Relaxed structures: Ba3HfTi2O9

In Ba3HfTi2O9, a fraction x of the Ba atoms was replaced by Sr. Every composition used one cell of 15 atoms with 3 of these sites, and the atoms and the lattice relaxed.

Ba3HfTi2O9 (P-3m1), relaxed in PBE (VASP):
{"group": "P-3m1", "cell": {"a": 5.764, "c": 7.067}, "sites": [["Ba", "1a", 0, 0, 0], ["Ba", "2d", "1/3", "2/3", 0.6726], ["Hf", "1b", 0, 0, 0.5], ["O", "3e", 0, 0.5, 0], ["O", "6i", 0.1707, 0.3415, 0.3276], ["Ti", "2d", "1/3", "2/3", 0.1639]]}

Ba3HfTi2O9 (P-3m1), relaxed in WC (SIESTA):
{"group": "P-3m1", "cell": {"a": 5.704, "c": 6.993}, "sites": [["Ba", "1a", 0, 0, 0], ["Ba", "2d", "1/3", "2/3", 0.6714], ["Hf", "1b", 0, 0, 0.5], ["O", "3e", 0, 0.5, 0], ["O", "6i", 0.1711, 0.3422, 0.3272], ["Ti", "2d", "1/3", "2/3", 0.1629]]}

Ba2SrHfTi2O9 (P3m1), relaxed in WC (SIESTA):
{"group": "P3m1", "cell": {"a": 5.672, "c": 6.948}, "sites": [["Ba", "1b", "1/3", "2/3", 0.0005], ["Ba", "1c", "2/3", "1/3", 0.67], ["Hf", "1b", "1/3", "2/3", 0.499], ["O", "3d", 0.1611, 0.3222, 0.6706], ["O", "3d", 0.3305, 0.1653, 0.0037], ["O", "3d", 0.5046, 0.0091, 0.3277], ["Sr", "1a", 0, 0, 0.3244], ["Ti", "1a", 0, 0, 0.8367], ["Ti", "1c", "2/3", "1/3", 0.1637]]}

Sr3HfTi2O9 (P-3m1), relaxed in PBE (VASP):
{"group": "P-3m1", "cell": {"a": 5.662, "c": 6.951}, "sites": [["Hf", "1b", 0, 0, 0.5], ["O", "3e", 0, 0.5, 0], ["O", "6i", 0.1706, 0.3412, 0.3266], ["Sr", "1a", 0, 0, 0], ["Sr", "2d", "1/3", "2/3", 0.6761], ["Ti", "2d", "1/3", "2/3", 0.1631]]}

Sr3HfTi2O9 (P-3m1), relaxed in WC (SIESTA):
{"group": "P-3m1", "cell": {"a": 5.598, "c": 6.87}, "sites": [["Hf", "1b", 0, 0, 0.5], ["O", "3e", 0, 0.5, 0], ["O", "6i", 0.1709, 0.3419, 0.3262], ["Sr", "1a", 0, 0, 0], ["Sr", "2d", "1/3", "2/3", 0.6739], ["Ti", "2d", "1/3", "2/3", 0.1619]]}
